MoWPt4 (Pmmn)

MoWPt4 was modelled from WPt2 (Immm) by making a 2 + 2 superlattice of W and Mo (001) planes.

VASP relaxed the cell in r2SCAN, with PBE PAW potentials (Mo_sv, W_sv, Pt), a 450 eV cutoff, Gaussian smearing of 0.1 eV. A copy was also relaxed with the machine-learned potential PET-MAD-S 1.6.

Computing times, on virtual CPUs of a shared Intel Xeon server
Method | k-points | One run
r2SCAN (VASP) | 11×8×2 | not given
r2SCAN (GPAW) | 11×8×2 | 8.2 min on 8 CPUs
OFR2 (VASP) | 11×8×2 | not given
PET-MAD-S 1.6 | n/a | under 1 s on 1 CPU
PBEsol+DMFT (w2dynamics) | 12×10×2 | not given
One run is the wall time to compute the 12-atom cell from scratch, at fixed geometry with those k-points, plus any analysis of its bands, orbitals and charges, which differs between methods. DMFT's k-points and times are for primitive cells, which can have fewer atoms, and one run covers its bands and all the iterations of its loop.

The density of states is a broadened average over interpolated bands, and can be 20% or more from the value at the Fermi level itself.

The crystal is orthorhombic (Pmmn). Its primitive cell in POSCAR format:
MoWPt4
1.0
0 -2.7648 0
-3.9659 0 0
0 0 -16.6182
Mo W Pt
2 2 8
Direct
0 0 0.9996
0.5 0.5 0.7504
0 0 0.5004
0.5 0.5 0.2496
0 0 0.8316
0 0 0.3317
0.5 0.5 0.0819
0.5 0.5 0.5815
0.5 0.5 0.9184
0.5 0.5 0.4183
0 0 0.1685
0 0 0.6681

At 0 K, PET-MAD-S 1.6 finds it unstable, with imaginary vibration in a supercell of 48 atoms (down to 91i cm⁻¹).

Property | Method and value
Formation energy (eV/atom) | r2SCAN gives −0.368, PET-MAD-S 1.6 gives −0.366
Volume per atom (Å³) | r2SCAN gives 15.18, PET-MAD-S 1.6 gives 15.17
Bulk modulus (GPa) | PET-MAD-S 1.6 gives 257
Density of states within 0.4 eV of E_F (states/eV per atom) | r2SCAN gives 0.53

It has no band gap in r2SCAN, and the states at the Fermi level are mainly Pt d and Mo d. Dynamical mean-field theory (PBEsol+DMFT in w2dynamics; U = 3.2 eV and J = 0.53 eV on Mo d) describes the paramagnet at 600 K. Such results depend on U and J. The paramagnet is a Fermi liquid. It has a mass enhancement of 1.0 and no large unscreened d moment.